Relaxed structures: CdRhPdZn

In CdRhPdZn, every Cd atom was replaced by Li, Al or In. Each began in the structure of CdRhPdZn, and the atoms and the lattice relaxed within its symmetry.

CdRhPdZn (F-43m), relaxed in optB88-vdW (VASP):
{"group": "F-43m", "cell": {"a": 6.299}, "sites": [["Cd", "4a", 0, 0, 0], ["Pd", "4d", 0.25, 0.25, 0.75], ["Rh", "4c", 0.25, 0.25, 0.25], ["Zn", "4b", 0, 0, 0.5]]}

CdRhPdZn (F-43m), relaxed in SCAN+rVV10 (VASP):
{"group": "F-43m", "cell": {"a": 6.199}, "sites": [["Cd", "4a", 0, 0, 0], ["Pd", "4d", 0.25, 0.25, 0.75], ["Rh", "4c", 0.25, 0.25, 0.25], ["Zn", "4b", 0, 0, 0.5]]}

CdRhPdZn (F-43m), relaxed in r2SCAN+rVV10 (our DFT code):
{"group": "F-43m", "cell": {"a": 6.2}, "sites": [["Cd", "4a", 0, 0, 0], ["Pd", "4d", 0.25, 0.25, 0.75], ["Rh", "4c", 0.25, 0.25, 0.25], ["Zn", "4b", 0, 0, 0.5]]}

CdRhPdZn (F-43m), relaxed in WC (SIESTA):
{"group": "F-43m", "cell": {"a": 6.213}, "sites": [["Cd", "4a", 0, 0, 0], ["Pd", "4d", 0.25, 0.25, 0.75], ["Rh", "4c", 0.25, 0.25, 0.25], ["Zn", "4b", 0, 0, 0.5]]}

LiRhPdZn (F-43m), relaxed in PBEsol (our DFT code):
{"group": "F-43m", "cell": {"a": 5.908}, "sites": [["Li", "4a", 0, 0, 0], ["Pd", "4d", 0.25, 0.25, 0.75], ["Rh", "4c", 0.25, 0.25, 0.25], ["Zn", "4b", 0, 0, 0.5]]}

LiRhPdZn (F-43m), relaxed in optB88-vdW (VASP):
{"group": "F-43m", "cell": {"a": 5.997}, "sites": [["Li", "4a", 0, 0, 0], ["Pd", "4d", 0.25, 0.25, 0.75], ["Rh", "4c", 0.25, 0.25, 0.25], ["Zn", "4b", 0, 0, 0.5]]}

LiRhPdZn (F-43m), relaxed in SCAN+rVV10 (VASP):
{"group": "F-43m", "cell": {"a": 5.902}, "sites": [["Li", "4a", 0, 0, 0], ["Pd", "4d", 0.25, 0.25, 0.75], ["Rh", "4c", 0.25, 0.25, 0.25], ["Zn", "4b", 0, 0, 0.5]]}

LiRhPdZn (F-43m), relaxed in r2SCAN+rVV10 (our DFT code):
{"group": "F-43m", "cell": {"a": 5.913}, "sites": [["Li", "4a", 0, 0, 0], ["Pd", "4d", 0.25, 0.25, 0.75], ["Rh", "4c", 0.25, 0.25, 0.25], ["Zn", "4b", 0, 0, 0.5]]}

LiRhPdZn (F-43m), relaxed in HSE06 (our DFT code):
{"group": "F-43m", "cell": {"a": 5.956}, "sites": [["Li", "4a", 0, 0, 0], ["Pd", "4d", 0.25, 0.25, 0.75], ["Rh", "4c", 0.25, 0.25, 0.25], ["Zn", "4b", 0, 0, 0.5]]}

LiRhPdZn (F-43m), relaxed in WC (SIESTA):
{"group": "F-43m", "cell": {"a": 5.926}, "sites": [["Li", "4a", 0, 0, 0], ["Pd", "4d", 0.25, 0.25, 0.75], ["Rh", "4c", 0.25, 0.25, 0.25], ["Zn", "4b", 0, 0, 0.5]]}

AlRhPdZn (F-43m), relaxed in PBEsol (our DFT code):
{"group": "F-43m", "cell": {"a": 5.991}, "sites": [["Al", "4a", 0, 0, 0], ["Pd", "4d", 0.25, 0.25, 0.75], ["Rh", "4c", 0.25, 0.25, 0.25], ["Zn", "4b", 0, 0, 0.5]]}

AlRhPdZn (F-43m), relaxed in optB88-vdW (VASP):
{"group": "F-43m", "cell": {"a": 6.067}, "sites": [["Al", "4a", 0, 0, 0], ["Pd", "4d", 0.25, 0.25, 0.75], ["Rh", "4c", 0.25, 0.25, 0.25], ["Zn", "4b", 0, 0, 0.5]]}

AlRhPdZn (F-43m), relaxed in SCAN+rVV10 (VASP):
{"group": "F-43m", "cell": {"a": 5.969}, "sites": [["Al", "4a", 0, 0, 0], ["Pd", "4d", 0.25, 0.25, 0.75], ["Rh", "4c", 0.25, 0.25, 0.25], ["Zn", "4b", 0, 0, 0.5]]}

AlRhPdZn (F-43m), relaxed in r2SCAN+rVV10 (our DFT code):
{"group": "F-43m", "cell": {"a": 5.993}, "sites": [["Al", "4a", 0, 0, 0], ["Pd", "4d", 0.25, 0.25, 0.75], ["Rh", "4c", 0.25, 0.25, 0.25], ["Zn", "4b", 0, 0, 0.5]]}

AlRhPdZn (F-43m), relaxed in HSE06 (our DFT code):
{"group": "F-43m", "cell": {"a": 6.014}, "sites": [["Al", "4a", 0, 0, 0], ["Pd", "4d", 0.25, 0.25, 0.75], ["Rh", "4c", 0.25, 0.25, 0.25], ["Zn", "4b", 0, 0, 0.5]]}

AlRhPdZn (F-43m), relaxed in WC (SIESTA):
{"group": "F-43m", "cell": {"a": 6.007}, "sites": [["Al", "4a", 0, 0, 0], ["Pd", "4d", 0.25, 0.25, 0.75], ["Rh", "4c", 0.25, 0.25, 0.25], ["Zn", "4b", 0, 0, 0.5]]}

InRhPdZn (F-43m), unstable to distortion according to a learned potential, relaxed in PBEsol (our DFT code):
{"group": "F-43m", "cell": {"a": 6.224}, "sites": [["In", "4a", 0, 0, 0], ["Pd", "4d", 0.25, 0.25, 0.75], ["Rh", "4c", 0.25, 0.25, 0.25], ["Zn", "4b", 0, 0, 0.5]]}

InRhPdZn (F-43m), unstable to distortion according to a learned potential, relaxed in optB88-vdW (VASP):
{"group": "F-43m", "cell": {"a": 6.319}, "sites": [["In", "4a", 0, 0, 0], ["Pd", "4d", 0.25, 0.25, 0.75], ["Rh", "4c", 0.25, 0.25, 0.25], ["Zn", "4b", 0, 0, 0.5]]}

InRhPdZn (F-43m), unstable to distortion according to a learned potential, relaxed in SCAN+rVV10 (VASP):
{"group": "F-43m", "cell": {"a": 6.217}, "sites": [["In", "4a", 0, 0, 0], ["Pd", "4d", 0.25, 0.25, 0.75], ["Rh", "4c", 0.25, 0.25, 0.25], ["Zn", "4b", 0, 0, 0.5]]}

InRhPdZn (F-43m), unstable to distortion according to a learned potential, relaxed in r2SCAN+rVV10 (our DFT code):
{"group": "F-43m", "cell": {"a": 6.229}, "sites": [["In", "4a", 0, 0, 0], ["Pd", "4d", 0.25, 0.25, 0.75], ["Rh", "4c", 0.25, 0.25, 0.25], ["Zn", "4b", 0, 0, 0.5]]}

InRhPdZn (F-43m), unstable to distortion according to a learned potential, relaxed in HSE06 (our DFT code):
{"group": "F-43m", "cell": {"a": 6.262}, "sites": [["In", "4a", 0, 0, 0], ["Pd", "4d", 0.25, 0.25, 0.75], ["Rh", "4c", 0.25, 0.25, 0.25], ["Zn", "4b", 0, 0, 0.5]]}

InRhPdZn (F-43m), unstable to distortion according to a learned potential, relaxed in WC (SIESTA):
{"group": "F-43m", "cell": {"a": 6.25}, "sites": [["In", "4a", 0, 0, 0], ["Pd", "4d", 0.25, 0.25, 0.75], ["Rh", "4c", 0.25, 0.25, 0.25], ["Zn", "4b", 0, 0, 0.5]]}

InRhPdZn (F-43m), held on the lattice of CdRhPdZn, relaxed in r2SCAN (our DFT code):
{"group": "F-43m", "cell": {"a": 6.229}, "sites": [["In", "4a", 0, 0, 0], ["Pd", "4d", 0.25, 0.25, 0.75], ["Rh", "4c", 0.25, 0.25, 0.25], ["Zn", "4b", 0, 0, 0.5]]}

InRhPdZn (F-43m), held on the lattice of CdRhPdZn, relaxed in PBEsol (our DFT code):
{"group": "F-43m", "cell": {"a": 6.191}, "sites": [["In", "4a", 0, 0, 0], ["Pd", "4d", 0.25, 0.25, 0.75], ["Rh", "4c", 0.25, 0.25, 0.25], ["Zn", "4b", 0, 0, 0.5]]}

InRhPdZn (F-43m), held on the lattice of CdRhPdZn, relaxed in optB88-vdW (VASP):
{"group": "F-43m", "cell": {"a": 6.299}, "sites": [["In", "4a", 0, 0, 0], ["Pd", "4d", 0.25, 0.25, 0.75], ["Rh", "4c", 0.25, 0.25, 0.25], ["Zn", "4b", 0, 0, 0.5]]}

InRhPdZn (F-43m), held on the lattice of CdRhPdZn, relaxed in SCAN+rVV10 (VASP):
{"group": "F-43m", "cell": {"a": 6.199}, "sites": [["In", "4a", 0, 0, 0], ["Pd", "4d", 0.25, 0.25, 0.75], ["Rh", "4c", 0.25, 0.25, 0.25], ["Zn", "4b", 0, 0, 0.5]]}

InRhPdZn (F-43m), held on the lattice of CdRhPdZn, relaxed in r2SCAN+rVV10 (our DFT code):
{"group": "F-43m", "cell": {"a": 6.2}, "sites": [["In", "4a", 0, 0, 0], ["Pd", "4d", 0.25, 0.25, 0.75], ["Rh", "4c", 0.25, 0.25, 0.25], ["Zn", "4b", 0, 0, 0.5]]}

InRhPdZn (F-43m), held on the lattice of CdRhPdZn, relaxed in HSE06 (our DFT code):
{"group": "F-43m", "cell": {"a": 6.245}, "sites": [["In", "4a", 0, 0, 0], ["Pd", "4d", 0.25, 0.25, 0.75], ["Rh", "4c", 0.25, 0.25, 0.25], ["Zn", "4b", 0, 0, 0.5]]}

InRhPdZn (F-43m), held on the lattice of CdRhPdZn, relaxed in WC (SIESTA):
{"group": "F-43m", "cell": {"a": 6.213}, "sites": [["In", "4a", 0, 0, 0], ["Pd", "4d", 0.25, 0.25, 0.75], ["Rh", "4c", 0.25, 0.25, 0.25], ["Zn", "4b", 0, 0, 0.5]]}
